Relaxed structures: CoPt2Ni2Si4

Films of CoPt2Ni2Si4 with (11-20) faces were cut to different thicknesses. Each has the bulk's composition, and bare surfaces. The in-plane lattice was held at the bulk's, and all atoms relaxed.

CoPt2Ni2Si4 (P3m1), relaxed in r2SCAN:
{"group": "P3m1", "cell": {"a": 3.887, "c": 9.472}, "sites": [["Co", "1a", 0, 0, 0.9691], ["Ni", "1b", "1/3", "2/3", 0.372], ["Ni", "1c", "2/3", "1/3", 0.6652], ["Pt", "1a", 0, 0, 0.251], ["Pt", "1b", "1/3", "2/3", 0.0833], ["Si", "1a", 0, 0, 0.7396], ["Si", "1b", "1/3", "2/3", 0.6019], ["Si", "1c", "2/3", "1/3", 0.3879], ["Si", "1c", "2/3", "1/3", 0.9299]]}

CoPt2Ni2Si4 (P3m1), relaxed in PBEsol:
{"group": "P3m1", "cell": {"a": 3.887, "c": 9.409}, "sites": [["Co", "1a", 0, 0, 0.9696], ["Ni", "1b", "1/3", "2/3", 0.371], ["Ni", "1c", "2/3", "1/3", 0.6652], ["Pt", "1a", 0, 0, 0.2498], ["Pt", "1b", "1/3", "2/3", 0.0841], ["Si", "1a", 0, 0, 0.7392], ["Si", "1b", "1/3", "2/3", 0.6021], ["Si", "1c", "2/3", "1/3", 0.3845], ["Si", "1c", "2/3", "1/3", 0.9343]]}

CoPt2Ni2Si4 (P3m1), relaxed in r2SCAN+rVV10:
{"group": "P3m1", "cell": {"a": 3.877, "c": 9.439}, "sites": [["Co", "1a", 0, 0, 0.9698], ["Ni", "1b", "1/3", "2/3", 0.3701], ["Ni", "1c", "2/3", "1/3", 0.6643], ["Pt", "1a", 0, 0, 0.2507], ["Pt", "1b", "1/3", "2/3", 0.0838], ["Si", "1a", 0, 0, 0.7398], ["Si", "1b", "1/3", "2/3", 0.6006], ["Si", "1c", "2/3", "1/3", 0.3921], ["Si", "1c", "2/3", "1/3", 0.9289]]}

The (11-20) surface of CoPt2Ni2Si4 (P3m1), 3.9 Å film, relaxed in r2SCAN:
18
Lattice="9.4744 0 0 0 6.7333 0 0 0 14.9437" pbc="T T F"
Ni 5.843 0.83 6.181
Co 0.535 3.778 6.238
Si 2.627 3.249 6.449
Si 3.684 1.049 6.465
Ni 3.109 5.515 6.506
Pt 8.84 1.363 6.736
Pt 6.961 3.221 6.773
Si 5.562 5.249 6.782
Si 0.737 6.046 6.783
Si 5.562 1.882 8.162
Si 0.737 2.679 8.16
Pt 8.84 4.73 8.208
Pt 6.961 6.588 8.171
Ni 3.109 2.148 8.438
Si 3.684 4.416 8.479
Si 2.627 6.616 8.494
Co 0.535 0.411 8.705
Ni 5.843 4.197 8.763

The (11-20) surface of CoPt2Ni2Si4 (P3m1), 3.9 Å film, relaxed in PBEsol:
18
Lattice="9.4095 0 0 0 6.7327 0 0 0 14.9437" pbc="T T F"
Ni 5.871 0.923 6.205
Co 0.515 3.786 6.269
Si 2.593 3.156 6.42
Si 3.683 0.934 6.475
Ni 3.028 5.424 6.522
Pt 8.775 1.398 6.701
Pt 6.952 3.293 6.771
Si 5.514 5.324 6.772
Si 0.707 6.059 6.751
Si 5.514 1.957 8.172
Si 0.707 2.692 8.193
Pt 8.775 4.765 8.242
Pt 6.952 6.659 8.173
Ni 3.028 2.058 8.422
Si 3.683 4.301 8.469
Si 2.593 6.522 8.524
Co 0.515 0.42 8.675
Ni 5.871 4.29 8.738

The (11-20) surface of CoPt2Ni2Si4 (P3m1), 3.9 Å film, relaxed in r2SCAN+rVV10:
18
Lattice="9.4375 0 0 0 6.7152 0 0 0 14.9437" pbc="T T F"
Ni 5.848 0.856 6.189
Co 0.518 3.762 6.245
Si 2.61 3.217 6.445
Si 3.679 1.024 6.469
Ni 3.084 5.48 6.505
Pt 8.803 1.362 6.722
Pt 6.942 3.233 6.765
Si 5.54 5.255 6.773
Si 0.725 6.029 6.771
Si 5.54 1.898 8.171
Si 0.725 2.672 8.173
Pt 8.803 4.72 8.221
Pt 6.942 6.591 8.178
Ni 3.084 2.123 8.438
Si 3.679 4.381 8.475
Si 2.61 6.575 8.498
Co 0.518 0.404 8.699
Ni 5.848 4.214 8.755

The (11-20) surface of CoPt2Ni2Si4 (P3m1), 7.8 Å film, relaxed in r2SCAN:
36
Lattice="9.4744 0 0 0 6.7333 0 0 0 18.8311" pbc="T T F"
Ni 5.906 0.911 6.253
Pt 8.83 1.133 6.482
Si 3.735 1.28 6.495
Si 2.468 3.436 6.535
Co 0.257 3.474 6.527
Ni 3.245 5.704 6.538
Pt 7.006 3.238 6.589
Si 5.723 5.355 6.672
Si 0.786 5.75 6.653
Si 5.64 2.094 8.207
Pt 7.103 6.702 8.254
Si 2.466 0.077 8.424
Si 0.736 2.286 8.368
Si 3.811 4.532 8.408
Pt 8.628 4.527 8.389
Co 0.267 0.063 8.548
Ni 3.189 2.297 8.524
Ni 5.999 4.372 8.651
Ni 5.999 1.005 10.181
Co 0.267 3.43 10.283
Ni 3.189 5.664 10.307
Si 3.811 1.165 10.423
Pt 8.628 1.161 10.442
Si 2.466 3.444 10.407
Si 0.736 5.653 10.463
Pt 7.103 3.336 10.577
Si 5.64 5.461 10.624
Si 5.723 1.989 12.159
Si 0.786 2.383 12.178
Pt 7.006 6.605 12.242
Co 0.257 0.107 12.305
Si 2.468 0.07 12.297
Ni 3.245 2.338 12.294
Pt 8.83 4.499 12.349
Si 3.735 4.647 12.337
Ni 5.906 4.278 12.578

The (11-20) surface of CoPt2Ni2Si4 (P3m1), 7.8 Å film, relaxed in PBEsol:
36
Lattice="9.4095 0 0 0 6.7327 0 0 0 18.8311" pbc="T T F"
Ni 5.937 0.937 6.289
Pt 8.716 1.123 6.497
Si 3.745 1.265 6.503
Si 2.443 3.43 6.526
Co 0.233 3.452 6.518
Ni 3.216 5.696 6.53
Pt 6.981 3.263 6.576
Si 5.691 5.383 6.647
Si 0.743 5.726 6.656
Si 5.639 2.111 8.242
Pt 7.058 6.694 8.31
Si 2.456 0.076 8.417
Si 0.698 2.279 8.37
Si 3.772 4.533 8.407
Pt 8.567 4.52 8.397
Co 0.265 0.057 8.547
Ni 3.165 2.299 8.521
Ni 5.951 4.383 8.618
Ni 5.951 1.017 10.213
Co 0.265 3.424 10.284
Ni 3.165 5.665 10.31
Si 3.772 1.167 10.424
Pt 8.567 1.154 10.434
Si 2.456 3.443 10.414
Pt 7.058 3.328 10.521
Si 0.698 5.645 10.461
Si 5.639 5.478 10.589
Si 5.691 2.016 12.184
Si 0.743 2.36 12.175
Co 0.233 0.086 12.313
Si 2.443 0.064 12.305
Ni 3.216 2.33 12.302
Pt 8.716 4.489 12.334
Si 3.745 4.632 12.328
Pt 6.981 6.63 12.255
Ni 5.937 4.303 12.542

The (11-20) surface of CoPt2Ni2Si4 (P3m1), 7.8 Å film, relaxed in r2SCAN+rVV10:
36
Lattice="9.4375 0 0 0 6.7152 0 0 0 18.8311" pbc="T T F"
Ni 5.921 0.923 6.264
Pt 8.768 1.114 6.478
Si 3.738 1.269 6.5
Co 0.243 3.447 6.536
Si 2.455 3.416 6.533
Ni 3.222 5.683 6.531
Pt 6.988 3.247 6.582
Si 0.771 5.729 6.643
Si 5.697 5.356 6.656
Si 5.633 2.1 8.221
Pt 7.073 6.689 8.284
Si 2.458 0.073 8.421
Si 0.732 2.276 8.377
Si 3.79 4.521 8.402
Pt 8.593 4.513 8.399
Co 0.262 0.06 8.542
Ni 3.183 2.289 8.527
Ni 5.972 4.373 8.633
Ni 5.972 1.015 10.198
Co 0.262 3.418 10.289
Ni 3.183 5.647 10.304
Si 3.79 1.164 10.429
Pt 8.593 1.156 10.432
Si 2.458 3.431 10.41
Pt 7.073 3.331 10.547
Si 0.732 5.634 10.455
Si 5.633 5.458 10.61
Si 5.697 1.998 12.175
Si 0.771 2.372 12.188
Pt 6.988 6.604 12.249
Co 0.243 0.09 12.296
Si 2.455 0.058 12.298
Ni 3.222 2.326 12.3
Si 3.738 4.626 12.331
Pt 8.768 4.472 12.353
Ni 5.921 4.281 12.567
